Relaxed structures: SnGe2C

One point defect at a time was put into SnGe2C: C vacancy; Ge-on-Sn antisite; C interstitial. The perfect cell has 32 atoms. Its lattice was held, and the atoms relaxed.

A neutral C vacancy in SnGe2C (P-6m2), 32-atom cell, relaxed in r2SCAN:
{"group": "P3m1", "cell": {"a": 7.558, "c": 12.554}, "sites": [["C", "1b", "1/3", "2/3", 0.6658], ["C", "3d", 0.3329, 0.1664, 0.3262], ["C", "3d", 0.3343, 0.1671, 0.6683], ["Ge", "1a", 0, 0, 0.0957], ["Ge", "1a", 0, 0, 0.9023], ["Ge", "1b", "1/3", "2/3", 0.2393], ["Ge", "1b", "1/3", "2/3", 0.824], ["Ge", "3d", 0.0025, 0.5013, 0.9053], ["Ge", "3d", 0.0214, 0.5107, 0.1013], ["Ge", "3d", 0.3341, 0.1671, 0.8276], ["Ge", "3d", 0.3361, 0.168, 0.1686], ["Sn", "1c", "2/3", "1/3", 0.3819], ["Sn", "1c", "2/3", "1/3", 0.6119], ["Sn", "3d", 0.1642, 0.3285, 0.3755], ["Sn", "3d", 0.1667, 0.3334, 0.6099]]}

A neutral C vacancy in SnGe2C (P-6m2), 32-atom cell, relaxed in PBEsol:
{"group": "P3m1", "cell": {"a": 7.534, "c": 12.541}, "sites": [["C", "1b", "1/3", "2/3", 0.664], ["C", "3d", 0.3334, 0.1667, 0.3268], ["C", "3d", 0.3342, 0.1671, 0.6671], ["Ge", "1a", 0, 0, 0.0965], ["Ge", "1a", 0, 0, 0.9029], ["Ge", "1b", "1/3", "2/3", 0.2455], ["Ge", "1b", "1/3", "2/3", 0.8222], ["Ge", "3d", 0.0024, 0.5012, 0.9053], ["Ge", "3d", 0.0283, 0.5142, 0.1013], ["Ge", "3d", 0.3339, 0.1669, 0.8263], ["Ge", "3d", 0.3381, 0.169, 0.169], ["Sn", "1c", "2/3", "1/3", 0.382], ["Sn", "1c", "2/3", "1/3", 0.6113], ["Sn", "3d", 0.1635, 0.327, 0.3764], ["Sn", "3d", 0.1664, 0.3329, 0.6093]]}

A neutral Ge-on-Sn antisite in SnGe2C (P-6m2), 32-atom cell, relaxed in r2SCAN:
{"group": "P3m1", "cell": {"a": 7.558, "c": 12.554}, "sites": [["C", "1c", "2/3", "1/3", 0.3289], ["C", "1c", "2/3", "1/3", 0.6706], ["C", "3d", 0.1581, 0.3163, 0.3328], ["C", "3d", 0.1664, 0.3327, 0.6683], ["Ge", "1a", 0, 0, 0.3837], ["Ge", "1b", "1/3", "2/3", 0.102], ["Ge", "1b", "1/3", "2/3", 0.905], ["Ge", "1c", "2/3", "1/3", 0.1701], ["Ge", "1c", "2/3", "1/3", 0.8293], ["Ge", "3d", 0.1643, 0.3286, 0.1734], ["Ge", "3d", 0.1666, 0.3332, 0.8277], ["Ge", "3d", 0.3326, 0.1663, 0.9027], ["Ge", "3d", 0.3331, 0.1665, 0.096], ["Sn", "1a", 0, 0, 0.6075], ["Sn", "3d", 0.5002, 0.0005, 0.6143], ["Sn", "3d", 0.5016, 0.0031, 0.3858]]}

A neutral Ge-on-Sn antisite in SnGe2C (P-6m2), 32-atom cell, relaxed in PBEsol:
{"group": "P3m1", "cell": {"a": 7.534, "c": 12.541}, "sites": [["C", "1c", "2/3", "1/3", 0.3299], ["C", "1c", "2/3", "1/3", 0.6694], ["C", "3d", 0.1579, 0.3158, 0.334], ["C", "3d", 0.1663, 0.3326, 0.6672], ["Ge", "1a", 0, 0, 0.3845], ["Ge", "1b", "1/3", "2/3", 0.1023], ["Ge", "1b", "1/3", "2/3", 0.9055], ["Ge", "1c", "2/3", "1/3", 0.1714], ["Ge", "1c", "2/3", "1/3", 0.8277], ["Ge", "3d", 0.1642, 0.3283, 0.1749], ["Ge", "3d", 0.1667, 0.3334, 0.8262], ["Ge", "3d", 0.3325, 0.1663, 0.9026], ["Ge", "3d", 0.3331, 0.1666, 0.0957], ["Sn", "1a", 0, 0, 0.6069], ["Sn", "3d", 0.5002, 0.0005, 0.6139], ["Sn", "3d", 0.5014, 0.0028, 0.3863]]}

A neutral C interstitial in SnGe2C (P-6m2), 32-atom cell, spin-polarized, relaxed in r2SCAN:
33
Lattice="7.5578 0 0 -3.7789 6.5452 0 0 0 12.5542" pbc="T T T"
Ge 3.882 2.158 1.161
Ge -1.962 5.479 1.23
Ge 1.863 5.655 1.161
Ge 0.075 2.291 1.272
Ge 2.059 3.437 1.884
Ge 3.692 0.016 2.185
Ge -0.019 0.102 2.177
Ge -1.868 3.305 2.177
C 2.247 3.545 3.803
C 3.675 0.006 4.175
C 7.448 0.021 4.153
C 5.574 3.266 4.153
C 1.261 2.976 4.523
Sn 5.569 1.1 4.852
Sn 3.855 4.473 4.864
Sn 1.732 0.888 5.002
Sn -0.312 4.427 5.002
Sn 5.601 1.118 7.74
Sn 3.707 4.388 7.738
Sn 1.826 1.096 7.799
Sn -0.084 4.405 7.799
C 3.716 0.03 8.447
C 7.488 0.026 8.439
C 1.818 3.298 8.44
C 5.598 3.298 8.439
Ge 3.715 0.029 10.421
Ge 7.502 0.046 10.424
Ge 1.834 3.307 10.44
Ge 5.623 3.3 10.424
Ge 3.746 2.203 11.321
Ge 1.834 5.514 11.321
Ge -0.048 2.22 11.39
Ge -1.954 5.483 11.356

A neutral C interstitial in SnGe2C (P-6m2), 32-atom cell, spin-polarized, relaxed in PBEsol:
33
Lattice="7.5339 0 0 -3.767 6.5246 0 0 0 12.5405" pbc="T T T"
Ge 3.911 2.11 1.158
Ge -2 5.436 1.229
Ge 1.842 5.693 1.158
Ge 0.129 2.315 1.283
Ge 2.124 3.467 1.852
Ge -0.023 0.133 2.195
Ge -1.837 3.275 2.195
Ge -0.131 6.515 2.207
C 2.253 3.541 3.774
C 3.652 -0.001 4.19
C 7.417 0.029 4.167
C 5.56 3.245 4.167
C 1.271 2.974 4.479
Sn 5.541 1.09 4.855
Sn 3.858 4.468 4.869
Sn 1.725 0.891 5.003
Sn -0.306 4.409 5.003
Sn 5.577 1.111 7.727
Sn 3.693 4.373 7.726
Sn 1.815 1.093 7.789
Sn -0.086 4.386 7.789
C 3.698 0.026 8.426
C 7.457 0.024 8.419
C 1.81 3.286 8.427
C 5.576 3.283 8.419
Ge 3.697 0.026 10.397
Ge 7.473 0.045 10.4
Ge 1.813 3.287 10.424
Ge 5.602 3.286 10.4
Ge 3.727 2.193 11.31
Ge -1.956 5.461 11.344
Ge 1.822 5.492 11.31
Ge -0.062 2.205 11.395
